Relaxed structures: MgZn6S6Se

Hydrostatic pressure was applied to MgZn6S6Se. The atoms and the lattice relaxed at each pressure.

MgZn6S6Se (R3m), relaxed in HSE06 (VASP):
{"group": "R3m", "cell": {"a": 3.885, "c": 66.747}, "sites": [["Mg", "3a", 0, 0, 0], ["S", "3a", 0, 0, 0.1062], ["S", "3a", 0, 0, 0.2498], ["S", "3a", 0, 0, 0.393], ["S", "3a", 0, 0, 0.5366], ["S", "3a", 0, 0, 0.6797], ["S", "3a", 0, 0, 0.9632], ["Se", "3a", 0, 0, 0.8217], ["Zn", "3a", 0, 0, 0.1413], ["Zn", "3a", 0, 0, 0.285], ["Zn", "3a", 0, 0, 0.4282], ["Zn", "3a", 0, 0, 0.5718], ["Zn", "3a", 0, 0, 0.7149], ["Zn", "3a", 0, 0, 0.8586]]}

MgZn6S6Se (R3m), at 0.5 GPa, relaxed in HSE06 (VASP):
{"group": "R3m", "cell": {"a": 3.876, "c": 66.598}, "sites": [["Mg", "3a", 0, 0, 0], ["S", "3a", 0, 0, 0.1062], ["S", "3a", 0, 0, 0.2498], ["S", "3a", 0, 0, 0.393], ["S", "3a", 0, 0, 0.5366], ["S", "3a", 0, 0, 0.6797], ["S", "3a", 0, 0, 0.9632], ["Se", "3a", 0, 0, 0.8217], ["Zn", "3a", 0, 0, 0.1413], ["Zn", "3a", 0, 0, 0.285], ["Zn", "3a", 0, 0, 0.4282], ["Zn", "3a", 0, 0, 0.5718], ["Zn", "3a", 0, 0, 0.7149], ["Zn", "3a", 0, 0, 0.8586]]}

MgZn6S6Se (R3m), at 0.5 GPa, relaxed in PBEsol (VASP):
{"group": "R3m", "cell": {"a": 3.834, "c": 65.935}, "sites": [["Mg", "3a", 0, 0, 0.9999], ["S", "3a", 0, 0, 0.1063], ["S", "3a", 0, 0, 0.2496], ["S", "3a", 0, 0, 0.3932], ["S", "3a", 0, 0, 0.5365], ["S", "3a", 0, 0, 0.6801], ["S", "3a", 0, 0, 0.9628], ["Se", "3a", 0, 0, 0.8218], ["Zn", "3a", 0, 0, 0.1413], ["Zn", "3a", 0, 0, 0.2847], ["Zn", "3a", 0, 0, 0.4284], ["Zn", "3a", 0, 0, 0.5717], ["Zn", "3a", 0, 0, 0.7152], ["Zn", "3a", 0, 0, 0.8586]]}

MgZn6S6Se (R3m), at 0.5 GPa, relaxed in r2SCAN (VASP):
{"group": "R3m", "cell": {"a": 3.854, "c": 66.19}, "sites": [["Mg", "3a", 0, 0, 0.9999], ["S", "3a", 0, 0, 0.1063], ["S", "3a", 0, 0, 0.2496], ["S", "3a", 0, 0, 0.3931], ["S", "3a", 0, 0, 0.5365], ["S", "3a", 0, 0, 0.6799], ["S", "3a", 0, 0, 0.963], ["Se", "3a", 0, 0, 0.8217], ["Zn", "3a", 0, 0, 0.1413], ["Zn", "3a", 0, 0, 0.2848], ["Zn", "3a", 0, 0, 0.4283], ["Zn", "3a", 0, 0, 0.5718], ["Zn", "3a", 0, 0, 0.7151], ["Zn", "3a", 0, 0, 0.8587]]}

MgZn6S6Se (R3m), at 1 GPa, relaxed in HSE06 (VASP):
{"group": "R3m", "cell": {"a": 3.868, "c": 66.448}, "sites": [["Mg", "3a", 0, 0, 0], ["S", "3a", 0, 0, 0.1062], ["S", "3a", 0, 0, 0.2498], ["S", "3a", 0, 0, 0.393], ["S", "3a", 0, 0, 0.5366], ["S", "3a", 0, 0, 0.6797], ["S", "3a", 0, 0, 0.9632], ["Se", "3a", 0, 0, 0.8217], ["Zn", "3a", 0, 0, 0.1413], ["Zn", "3a", 0, 0, 0.285], ["Zn", "3a", 0, 0, 0.4282], ["Zn", "3a", 0, 0, 0.5718], ["Zn", "3a", 0, 0, 0.7149], ["Zn", "3a", 0, 0, 0.8586]]}

MgZn6S6Se (R3m), at 1 GPa, relaxed in PBEsol (VASP):
{"group": "R3m", "cell": {"a": 3.826, "c": 65.792}, "sites": [["Mg", "3a", 0, 0, 0.0002], ["S", "3a", 0, 0, 0.0372], ["S", "3a", 0, 0, 0.3199], ["S", "3a", 0, 0, 0.4635], ["S", "3a", 0, 0, 0.6068], ["S", "3a", 0, 0, 0.7504], ["S", "3a", 0, 0, 0.8937], ["Se", "3a", 0, 0, 0.1782], ["Zn", "3a", 0, 0, 0.1413], ["Zn", "3a", 0, 0, 0.2848], ["Zn", "3a", 0, 0, 0.4283], ["Zn", "3a", 0, 0, 0.5716], ["Zn", "3a", 0, 0, 0.7153], ["Zn", "3a", 0, 0, 0.8587]]}

MgZn6S6Se (R3m), at 1 GPa, relaxed in r2SCAN (VASP):
{"group": "R3m", "cell": {"a": 3.845, "c": 66.049}, "sites": [["Mg", "3a", 0, 0, 0.9999], ["S", "3a", 0, 0, 0.1063], ["S", "3a", 0, 0, 0.2496], ["S", "3a", 0, 0, 0.3931], ["S", "3a", 0, 0, 0.5365], ["S", "3a", 0, 0, 0.6799], ["S", "3a", 0, 0, 0.963], ["Se", "3a", 0, 0, 0.8217], ["Zn", "3a", 0, 0, 0.1413], ["Zn", "3a", 0, 0, 0.2848], ["Zn", "3a", 0, 0, 0.4283], ["Zn", "3a", 0, 0, 0.5718], ["Zn", "3a", 0, 0, 0.7151], ["Zn", "3a", 0, 0, 0.8587]]}

MgZn6S6Se (R3m), at 1.5 GPa, relaxed in HSE06 (VASP):
{"group": "R3m", "cell": {"a": 3.859, "c": 66.305}, "sites": [["Mg", "3a", 0, 0, 0], ["S", "3a", 0, 0, 0.0368], ["S", "3a", 0, 0, 0.3203], ["S", "3a", 0, 0, 0.4634], ["S", "3a", 0, 0, 0.6071], ["S", "3a", 0, 0, 0.7502], ["S", "3a", 0, 0, 0.8938], ["Se", "3a", 0, 0, 0.1783], ["Zn", "3a", 0, 0, 0.1414], ["Zn", "3a", 0, 0, 0.2851], ["Zn", "3a", 0, 0, 0.4282], ["Zn", "3a", 0, 0, 0.5718], ["Zn", "3a", 0, 0, 0.715], ["Zn", "3a", 0, 0, 0.8587]]}

MgZn6S6Se (R3m), at 1.5 GPa, relaxed in PBEsol (VASP):
{"group": "R3m", "cell": {"a": 3.817, "c": 65.655}, "sites": [["Mg", "3a", 0, 0, 0.9998], ["S", "3a", 0, 0, 0.1063], ["S", "3a", 0, 0, 0.2496], ["S", "3a", 0, 0, 0.3932], ["S", "3a", 0, 0, 0.5365], ["S", "3a", 0, 0, 0.6801], ["S", "3a", 0, 0, 0.9628], ["Se", "3a", 0, 0, 0.8218], ["Zn", "3a", 0, 0, 0.1413], ["Zn", "3a", 0, 0, 0.2847], ["Zn", "3a", 0, 0, 0.4284], ["Zn", "3a", 0, 0, 0.5717], ["Zn", "3a", 0, 0, 0.7152], ["Zn", "3a", 0, 0, 0.8587]]}

MgZn6S6Se (R3m), at 1.5 GPa, relaxed in r2SCAN (VASP):
{"group": "R3m", "cell": {"a": 3.837, "c": 65.913}, "sites": [["Mg", "3a", 0, 0, 0.9999], ["S", "3a", 0, 0, 0.1063], ["S", "3a", 0, 0, 0.2497], ["S", "3a", 0, 0, 0.3931], ["S", "3a", 0, 0, 0.5365], ["S", "3a", 0, 0, 0.6799], ["S", "3a", 0, 0, 0.963], ["Se", "3a", 0, 0, 0.8218], ["Zn", "3a", 0, 0, 0.1413], ["Zn", "3a", 0, 0, 0.2848], ["Zn", "3a", 0, 0, 0.4283], ["Zn", "3a", 0, 0, 0.5718], ["Zn", "3a", 0, 0, 0.7151], ["Zn", "3a", 0, 0, 0.8587]]}
